Computed properties of Hg3S2Te (I4/mmm)

This crystal was derived from Pb3S2Te (I4/mmm; itself made from PbS by substitution) by replacing Pb by Hg.

Structure relaxed by LDA in our DFT code. Relaxed separately: the machine-learned potential MACE-MPA-0 and r2SCAN+rVV10 (our DFT code).

Computing times, on virtual CPUs of a shared Intel Xeon (Granite Rapids) server
Method | k-points | One run
LDA (our DFT code) | 9×9×9 | 60 s on 1 CPU
r2SCAN+rVV10 (our DFT code) | 9×9×9 | 79 s on 1 CPU
HSE03 (our DFT code) | 5×5×5 | 2.1 min on 2 CPUs
MACE-MPA-0 | n/a | under 1 s on 1 CPU
One run is the wall time to compute the 6-atom cell from scratch, at fixed geometry with those k-points, plus any analysis of its bands, orbitals and charges, which differs between methods.

A machine-learned potential finds that this structure, once disturbed, distorts and gains at least 155 meV per atom. The density of states is a broadened average over interpolated bands, and can be 20% or more from the value at the Fermi level itself. The formation energy's elemental references include the S8 molecule.

Property | LDA | MACE-MPA-0 | r2SCAN+rVV10
Formation energy (eV/atom) | −0.098 | 0.028 | −0.091
Volume per atom (Å³) | 22.12 | 24.60 | 23.27
Bulk modulus (GPa) | 77 | 55 | n/a
Density of states at E_F (states/eV per atom) | 0.41 | n/a | 0.37
Shear modulus (GPa) | 25 | 18 | n/a
Debye temperature from elasticity (K) | 188 | 162 | n/a

It has no band gap in LDA, and the states at the Fermi level are mainly S p and Te p. Local-orbital LDA in the program SIESTA disagrees on the formation energy, giving −0.355 eV/atom.

At 0 K, LDA finds no imaginary vibration at the zone centre, though MACE-MPA-0 finds it unstable, with imaginary vibration at the zone centre (down to 52i cm⁻¹).

The crystal is tetragonal (I4/mmm). Its primitive cell in JSON:
{"lattice_angstrom": [[0.0, -2.8304, -2.8304], [0.0, -2.8304, 2.8304], [-8.2848, 2.8304, 0.0]], "species": ["S", "S", "Te", "Hg", "Hg", "Hg"], "fractional": [[0.1712, 0.1712, 0.3423], [0.8288, 0.8288, 0.6577], [0.5, 0.5, 0.0], [0.0, 0.0, 0.0], [0.6748, 0.6748, 0.3496], [0.3252, 0.3252, 0.6504]]}